Mn2Fe2PdNi11 (Amm2)

The starting structure is that of MnNi3 (Pm-3m), with 1/2 of the Mn replaced by Fe and 1/12 of the Ni replaced by Pd in one ordered arrangement.

We optimised the atoms and lattice with plane-wave PBEsol in VASP, keeping the symmetry. For comparison we relaxed it with the machine-learned potential SevenNet-l3i5.

Computing times, on virtual CPUs of a shared server
Method | k-points | One run
PBEsol (VASP) | 9×5×5 | 6.1 min on 16 CPUs
SevenNet-l3i5 | n/a | 1.7 s on 1 CPU
One run is the wall time to compute the 16-atom cell from scratch, at fixed geometry with those k-points, plus any analysis of its bands, orbitals and charges, which differs between methods.

The density of states is a broadened average over interpolated bands, and can be 20% or more from the value at the Fermi level itself. The formation energy's elemental references include antiferromagnetic fcc Mn. The spins were started parallel, and another order may lie lower.

The crystal is orthorhombic (Amm2). Its primitive cell in fractional coordinates:
a, b, c = 3.524, 7.915, 7.915 Å; α, β, γ = 126.92°, 90°, 90°
Mn 0 0.7574 0.5039
Mn 0 0.5039 0.7574
Fe 0 0.2473 0.9906
Fe 0 0.9906 0.2473
Ni 0.5 0.1166 0.1166
Ni 0.5 0.0048 0.7528
Ni 0 0.8799 0.8799
Ni 0.5 0.634 0.634
Ni 0.5 0.4998 0.242
Ni 0.5 0.3738 0.8751
Ni 0.5 0.242 0.4998
Ni 0 0.1254 0.6244
Ni 0.5 0.8751 0.3738
Ni 0.5 0.7528 0.0048
Ni 0 0.6244 0.1254
Pd 0 0.372 0.372

Property | Method and value
Formation energy (eV/atom) | PBEsol gives −0.081, SevenNet-l3i5 gives −0.073
Spin moment per atom (μB) | PBEsol gives 1.20
Volume per atom (Å³) | PBEsol gives 11.03, SevenNet-l3i5 gives 11.44
Bulk modulus (GPa) | SevenNet-l3i5 gives 166
Density of states within 0.4 eV of E_F (states/eV per atom) | PBEsol gives 0.84

It has no band gap in PBEsol, and the states at the Fermi level are mainly Ni d.

At 0 K, SevenNet-l3i5 finds no imaginary vibration in a supercell of 32 atoms.